Computed properties of Ca4In2O (I41/amd)

The starting structure is a calculated one, made by putting other elements into a structure from the Materials Project or the Crystallography Open Database and relaxing it with the learned potential PET-OMat.

Method
r2SCAN: meta-GGA DFT (our DFT code), gave the structure
HSE06: hybrid DFT (our DFT code), at the r2SCAN geometry
PBEsol: plane-wave DFT (our DFT code), relaxed for itself

Computing times, on virtual CPUs of a shared AMD EPYC server
Method | k-points | One run
r2SCAN (our DFT code) | 7×7×7 | 1.9 min on 1 CPU
r2SCAN (VASP) | 7×7×7 | not given
PBEsol (our DFT code) | 7×7×7 | 75 s on 1 CPU
r2SCAN+D3(BJ) (our DFT code) | 7×7×7 | 56 s on 1 CPU
HSE06 (our DFT code) | 7×7×7 | 52 s on 16 CPUs
One run is the wall time to compute the 14-atom cell from scratch, at fixed geometry with those k-points, plus any analysis of its bands, orbitals and charges, which differs between methods.

HSE06 tends to make a metal's bands too wide and its moments too large, so a GGA is often nearer to measurement. The density of states is a broadened average over interpolated bands, and can be 20% or more from the value at the Fermi level itself.

Structure
The crystal is tetragonal (I41/amd). Its primitive cell in fractional coordinates:
a, b, c = 4.918, 4.918, 14.259 Å; α, β, γ = 99.93°, 80.07°, 90°
O 0.25 0.25 0.5
O 0.5 0.5 0
Ca 0.7503 0.2497 0.4995
Ca 0.9997 0.5003 0.0005
Ca 0.5003 0.9997 0.9995
Ca 0.2497 0.7503 0.5005
Ca 0.4153 0.5847 0.1695
Ca 0.3347 0.1653 0.3305
Ca 0.1653 0.3347 0.6695
Ca 0.5847 0.4153 0.8305
In 0.9131 0.0869 0.1737
In 0.8369 0.6631 0.3263
In 0.6631 0.8369 0.6737
In 0.0869 0.9131 0.8263

Properties
Property | Method and value
Formation energy (eV/atom) | r2SCAN gives −1.271, PBEsol gives −1.178
Volume per atom (Å³) | r2SCAN gives 23.89, PBEsol gives 23.23
Bulk modulus (GPa) | PBEsol gives 48
Density of states within 0.4 eV of E_F (states/eV per atom) | r2SCAN gives 0.30, HSE06 gives 0.25, PBEsol gives 0.33
Shear modulus (GPa) | PBEsol gives 37

It has no band gap in r2SCAN, and the states at the Fermi level are mainly In p and Ca d. It has none in HSE06 either. The machine-learned potential SevenNet-0 disagrees on the shear modulus, giving 20 GPa.

Stability
At 0 K, PBEsol finds no imaginary vibration at the zone centre.